Monoclinic Pb4SnSe3Te2 from first principles

The starting structure is that of Pb4SnSe5 (R-3m), with 2/5 of the Se replaced by Te in one ordered arrangement.

Method
Structure relaxed by PBE in our DFT code. Also run on that structure: the hybrid HSE06 (VASP) and r2SCAN (VASP). Relaxed separately: the machine-learned potential PET-OMAD-S.

Computing times, on virtual CPUs of a shared Intel Xeon (Granite Rapids) server
Method | k-points | One run
PBE (our DFT code) | 6×6×1 | 2.4 min on 1 CPU
r2SCAN (VASP) | 6×6×1 | not given
HSE06 (VASP) | 4×4×1 | not given
PET-OMAD-S | n/a | under 1 s on 1 CPU
One run is the wall time to compute the 10-atom cell from scratch, at fixed geometry with those k-points, plus any analysis of its bands, orbitals and charges, which differs between methods.

The relaxed crystal lies within 0.1 Å of the higher symmetry R3m. In a test of crystals so near a higher symmetry, about one in twenty had stopped over 1 meV per atom short of its minimum. The HSE06 k-mesh misses a band edge, which was reached by a step of 0.26 eV along the PBE bands. Spin-orbit coupling is left out of the properties listed below, though the crystal holds Pb and Te.

Structure
The crystal is monoclinic, Cm (No. 8), with a = 7.745 Å, b = 4.472 Å, c = 18.476 Å, β = 98.0°. Its sites are Se 2a (0.304, 0, 0.9058), 2a (0.906, 0, 0.7126), 2a (0.698, 0, 0.0879); Sn 2a (0.994, 0, 0.9940); Te 2a (0.504, 0, 0.5082), 2a (0.099, 0, 0.2919); Pb 2a (0.393, 0, 0.1810), 2a (0.799, 0, 0.3978), 2a (0.204, 0, 0.6145), 2a (0.600, 0, 0.8064). Sn has 6 Se at 3.02 to 3.12 Å.

Properties
Property | Method and value
Band gap (eV) | PBE gives 0.41, HSE06 gives 0.78, r2SCAN gives 0.65
Formation energy (eV/atom) | PBE gives −0.468, PET-OMAD-S gives −0.442
Volume per atom (Å³) | PBE gives 31.69, PET-OMAD-S gives 29.91
Bulk modulus (GPa) | PET-OMAD-S gives 45
Highest TO phonon at Γ (cm⁻¹) | PBE gives 139, PET-OMAD-S gives 146

In PBE the gap is direct. The tight-binding model GFN1-xTB disagrees on the bulk modulus, giving 96 GPa.

Stability
The polar vibrations of monochalcogenides of Ge, Sn or Pb are sensitive to the pseudopotential, the basis and, with a narrow gap or none, the k-mesh. Under one functional, two programs can differ on them by tens of cm⁻¹, and even on whether the cell is stable, so a difference between methods needn't come from the functional. At 0 K, PBE finds it unstable, with imaginary vibration at the zone centre (down to 31i cm⁻¹).